Relaxed structures: HfPt2Cu

The outermost plane of Cu on both faces of a (100) film of HfPt2Cu was replaced by Li, Zn or Ag. The film has 16 atoms in its cell. They relaxed, at the in-plane lattice that an earlier step gave it.

A (100) film of HfPt2Cu, about 8 Å thick ({110} on the underlying tetragonal axes), relaxed in PBEsol (our DFT code):
16
Lattice="7.7469 0 0 0 3.9613 0 0 0 18.9418" pbc="T T F"
Cu 0 1.981 6.442
Hf 3.873 1.981 6.498
Pt 1.997 0 6.563
Pt 5.75 0 6.563
Hf 0 0 8.418
Cu 3.873 0 8.483
Pt 1.962 1.981 8.493
Pt 5.785 1.981 8.493
Pt 1.912 0 10.449
Pt 5.835 0 10.449
Cu 0 1.981 10.459
Hf 3.873 1.981 10.524
Hf 0 0 12.444
Pt 1.877 1.981 12.379
Pt 5.87 1.981 12.379
Cu 3.873 0 12.5

A (100) film of HfPt2Cu, about 8 Å thick ({110} on the underlying tetragonal axes), relaxed in r2SCAN (VASP):
16
Lattice="7.7469 0 0 0 3.9613 0 0 0 18.9418" pbc="T T F"
Cu 0 1.981 6.386
Pt 2.006 0 6.517
Pt 5.741 0 6.517
Hf 3.873 1.981 6.474
Hf 0 0 8.399
Cu 3.873 0 8.477
Pt 1.958 1.981 8.482
Pt 5.789 1.981 8.482
Pt 1.916 0 10.459
Pt 5.831 0 10.459
Cu 0 1.981 10.465
Hf 3.873 1.981 10.543
Pt 1.868 1.981 12.424
Pt 5.879 1.981 12.424
Hf 0 0 12.467
Cu 3.873 0 12.556

A (100) film of HfPt2Cu, about 8 Å thick ({110} on the underlying tetragonal axes), with Li for the outermost Cu, relaxed in PBEsol (our DFT code):
16
Lattice="7.7469 0 0 0 3.9613 0 0 0 19.058" pbc="T T F"
Li 0 1.981 5.829
Pt 2.044 0 6.616
Pt 5.703 0 6.616
Hf 3.873 1.981 6.592
Hf 0 0 8.444
Cu 3.873 0 8.597
Pt 1.95 1.981 8.555
Pt 5.796 1.981 8.555
Pt 1.923 0 10.503
Pt 5.824 0 10.503
Cu 0 1.981 10.461
Hf 3.873 1.981 10.614
Pt 1.829 1.981 12.442
Pt 5.917 1.981 12.442
Hf 0 0 12.466
Li 3.873 0 13.229

A (100) film of HfPt2Cu, about 8 Å thick ({110} on the underlying tetragonal axes), with Li for the outermost Cu, relaxed in r2SCAN (VASP):
16
Lattice="7.7469 0 0 0 3.9613 0 0 0 19.058" pbc="T T F"
Li 0 1.981 5.732
Pt 2.044 0 6.569
Pt 5.702 0 6.569
Hf 3.873 1.981 6.565
Hf 0 0 8.424
Pt 1.947 1.981 8.542
Pt 5.8 1.981 8.542
Cu 3.873 0 8.588
Pt 1.926 0 10.516
Pt 5.821 0 10.516
Cu 0 1.981 10.47
Hf 3.873 1.981 10.634
Hf 0 0 12.493
Pt 1.829 1.981 12.489
Pt 5.918 1.981 12.489
Li 3.873 0 13.326

A (100) film of HfPt2Cu, about 8 Å thick ({110} on the underlying tetragonal axes), with Zn for the outermost Cu, relaxed in PBEsol (our DFT code):
16
Lattice="7.7469 0 0 0 3.9613 0 0 0 19.058" pbc="T T F"
Zn 0 1.981 6.239
Hf 3.873 1.981 6.547
Pt 1.943 0 6.605
Pt 5.804 0 6.605
Hf 0 0 8.495
Cu 3.873 0 8.517
Pt 1.979 1.981 8.55
Pt 5.768 1.981 8.55
Pt 1.895 0 10.508
Pt 5.852 0 10.508
Cu 0 1.981 10.541
Hf 3.873 1.981 10.563
Hf 0 0 12.511
Pt 1.931 1.981 12.453
Pt 5.816 1.981 12.453
Zn 3.873 0 12.819

A (100) film of HfPt2Cu, about 8 Å thick ({110} on the underlying tetragonal axes), with Zn for the outermost Cu, relaxed in r2SCAN (VASP):
16
Lattice="7.7469 0 0 0 3.9613 0 0 0 19.058" pbc="T T F"
Zn 0 1.981 6.159
Hf 3.873 1.981 6.524
Pt 1.936 0 6.56
Pt 5.811 0 6.56
Hf 0 0 8.477
Cu 3.873 0 8.507
Pt 1.981 1.981 8.54
Pt 5.765 1.981 8.54
Pt 1.892 0 10.518
Pt 5.855 0 10.518
Cu 0 1.981 10.551
Hf 3.873 1.981 10.581
Hf 0 0 12.534
Pt 1.938 1.981 12.498
Pt 5.809 1.981 12.498
Zn 3.873 0 12.899

A (100) film of HfPt2Cu, about 8 Å thick ({110} on the underlying tetragonal axes), with Ag for the outermost Cu, relaxed in PBEsol (our DFT code):
16
Lattice="7.7469 0 0 0 3.9613 0 0 0 19.058" pbc="T T F"
Ag 0 1.981 6.194
Pt 2.042 0 6.617
Pt 5.705 0 6.617
Hf 3.873 1.981 6.556
Hf 0 0 8.44
Cu 3.873 0 8.576
Pt 1.988 1.981 8.567
Pt 5.759 1.981 8.567
Pt 1.886 0 10.491
Pt 5.861 0 10.491
Cu 0 1.981 10.482
Hf 3.873 1.981 10.618
Pt 1.832 1.981 12.441
Pt 5.915 1.981 12.441
Hf 0 0 12.502
Ag 3.873 0 12.864

A (100) film of HfPt2Cu, about 8 Å thick ({110} on the underlying tetragonal axes), with Ag for the outermost Cu, relaxed in r2SCAN (VASP):
16
Lattice="7.7469 0 0 0 3.9613 0 0 0 19.058" pbc="T T F"
Ag 0 1.981 6.082
Hf 3.873 1.981 6.538
Pt 2.048 0 6.568
Pt 5.699 0 6.568
Hf 0 0 8.417
Cu 3.873 0 8.573
Pt 1.984 1.981 8.557
Pt 5.763 1.981 8.557
Pt 1.889 0 10.501
Pt 5.858 0 10.501
Cu 0 1.981 10.485
Hf 3.873 1.981 10.641
Hf 0 0 12.52
Pt 1.825 1.981 12.49
Pt 5.922 1.981 12.49
Ag 3.873 0 12.976
